Computed properties of CoNi4Al3Si2 (Amm2)

CoNi4Al3Si2 was built from CoNi4Al5 (Cmmm; itself made from NiAl by substitution) by replacing 40% of the Al by Si in an ordered pattern.

Method
Structure relaxed by PBEsol in the program VASP. Also run on that structure: SCAN (VASP). Relaxed separately: the machine-learned potential MACE-MPA-0.

Computing times, on virtual CPUs of a shared Intel Xeon server
Method | k-points | One run
PBEsol (VASP) | 11×8×8 | 2.4 min on 12 CPUs
SCAN (VASP) | 11×8×8 | 7.4 min on 16 CPUs
MACE-MPA-0 | n/a | under 1 s on 1 CPU
One run is the wall time to compute the 10-atom cell from scratch, at fixed geometry with those k-points, plus any analysis of its bands, orbitals and charges, which differs between methods.

The density of states is a broadened average over interpolated bands, and can be 20% or more from the value at the Fermi level itself. The spins were started parallel, and another order may lie lower.

Structure
The crystal is orthorhombic (Amm2). Its primitive cell in POSCAR format:
CoNi4Al3Si2
1.0
0 0 -2.8307
-3.9841 0 0
-1.9921 9.9716 0
Al Si Co Ni
3 2 1 4
Direct
0.5 0.5019 0.9962
0.5 0.3001 0.3998
0.5 0.0965 0.8069
0.5 0.9 0.2001
0.5 0.7016 0.5968
0 0.9927 0.0146
0 0.3998 0.2004
0 0.8003 0.3994
0 0.1999 0.6002
0 0.6072 0.7855

Properties
Property | PBEsol | MACE-MPA-0 | SCAN
Formation energy (eV/atom) | −0.617 | −0.552 | n/a
Spin moment per atom (μB) | 0.03 | n/a | 0.08
Volume per atom (Å³) | 11.25 | 11.49 | n/a
Bulk modulus (GPa) | n/a | 182 | n/a
Density of states within 0.4 eV of E_F (states/eV per atom) | 0.42 | n/a | 0.33

It has no band gap in PBEsol, and the states at the Fermi level are mainly Ni d and Co d.

Stability
At 0 K, MACE-MPA-0 finds no imaginary vibration in a supercell of 80 atoms. Its PBEsol energy of mixing from CoNi4Al5 and CoNi4Si5 in the Cmmm structure is −48 meV/atom.